Relaxed structures: SnSi8C

Films of SnSi8C with (11-20) faces were cut to different thicknesses. Each has the bulk's composition, and bare surfaces. Indices refer to the conventional cell of the ordered crystal (R3m). The in-plane lattice was held at the bulk's, and all atoms relaxed.

SnSi8C (R3m), relaxed in PBEsol:
{"group": "R3m", "cell": {"a": 3.762, "c": 46.994}, "sites": [["C", "3a", 0, 0, 0.0514], ["Si", "3a", 0, 0, 0.0919], ["Si", "3a", 0, 0, 0.2573], ["Si", "3a", 0, 0, 0.3069], ["Si", "3a", 0, 0, 0.443], ["Si", "3a", 0, 0, 0.4929], ["Si", "3a", 0, 0, 0.6575], ["Si", "3a", 0, 0, 0.7075], ["Si", "3a", 0, 0, 0.8434], ["Sn", "3a", 0, 0, 0.8982]]}

The (11-20) surface of SnSi8C (R3m), 3.8 Å film, relaxed in PBEsol:
20
Lattice="15.8224 -0.009 0 -0.8989 6.4543 0 0 0 14.8809" pbc="T T F"
Si 3.437 0.909 5.988
Si 6.447 5.497 6.207
Si 10.21 1.221 6.287
Si -0.268 5.072 6.336
Si 1.457 0.583 7.141
Sn 4.011 5.54 7.053
Si 8.113 0.946 7.225
Si 13.494 4.826 7.335
Si 10.641 6.139 7.359
C 12.445 6.338 7.365
Si 13.944 1.599 7.545
Si 11.09 2.912 7.522
C 12.894 3.11 7.516
Si 1.008 3.81 7.74
Si 7.664 4.173 7.656
Sn 4.461 2.313 7.827
Si 0.182 1.845 8.545
Si 9.76 4.448 8.594
Si 6.896 2.27 8.674
Si 2.988 4.136 8.893

The (11-20) surface of SnSi8C (R3m), 5.6 Å film, relaxed in PBEsol:
30
Lattice="15.8224 -0.009 0 -0.8989 6.4543 0 0 0 16.7618" pbc="T T F"
Si 3.515 0.918 5.981
Si 10.799 0.353 6.149
Si -0.295 5.256 6.06
Sn 3.826 3.483 6.604
Si 1.371 0.829 7.016
Si 11.138 2.478 7.089
Si 13.481 4.952 7.13
Si 6.121 4.792 7.194
Si 7.796 6.446 7.156
C 12.877 3.131 7.584
Sn 4.68 0.955 8.381
Si 7.233 1.355 8.381
Si 13.972 1.743 8.381
Si 0.354 2.413 8.381
Si 7.714 3.532 8.381
Si 9.926 3.993 8.381
Si 0.232 4.822 8.381
Si 2.603 4.971 8.381
C 12.638 6.213 8.381
Si 10.703 6.252 8.381
C 12.877 3.131 9.178
Si 6.121 4.792 9.568
Si 13.481 4.952 9.632
Si 7.796 6.446 9.605
Si 1.371 0.829 9.746
Si 11.138 2.478 9.673
Sn 3.826 3.483 10.157
Si 10.799 0.353 10.613
Si -0.295 5.256 10.702
Si 3.515 0.918 10.781

The (11-20) surface of SnSi8C (R3m), 7.5 Å film, relaxed in PBEsol:
40
Lattice="15.8224 -0.009 0 -0.8989 6.4543 0 0 0 18.6427" pbc="T T F"
Si 3.519 1.163 5.646
Si 10.49 0.645 5.981
Si 6.966 4.274 6.108
Sn 4.382 3.531 6.452
Si -0.49 5.171 6.526
Si 8.389 0.007 6.832
Si 1.473 0.763 6.78
Si 11.091 2.601 7.206
C 12.793 3.101 7.545
Si 13.325 4.907 7.793
C 12.262 6.411 7.858
Sn 4.594 0.75 8.065
Si 13.818 1.669 8.111
Si 10.417 6.28 8.08
Si 7.144 1.251 8.344
Si 0.325 2.053 8.31
Si 7.571 3.57 8.304
Si 0.763 4.359 8.327
Si 3.073 4.708 8.334
Si 9.868 4.014 8.572
Si 10.317 0.787 10.071
Si 8.02 0.343 10.339
Si 1.213 1.132 10.316
Si 3.523 1.481 10.308
Si 6.694 4.478 10.298
Si -0.124 5.28 10.332
Si 13.369 4.896 10.532
Si 10.866 3.053 10.563
Sn 4.144 3.977 10.577
Si 13.774 1.68 10.85
C 12.711 3.184 10.785
C 12.343 6.328 11.098
Si 10.642 5.828 11.437
Si 7.94 3.234 11.811
Si 1.023 3.99 11.863
Si -0.04 1.944 12.117
Sn 4.832 0.304 12.191
Si 7.416 1.047 12.534
Si 10.04 3.872 12.661
Si 3.069 4.39 12.996
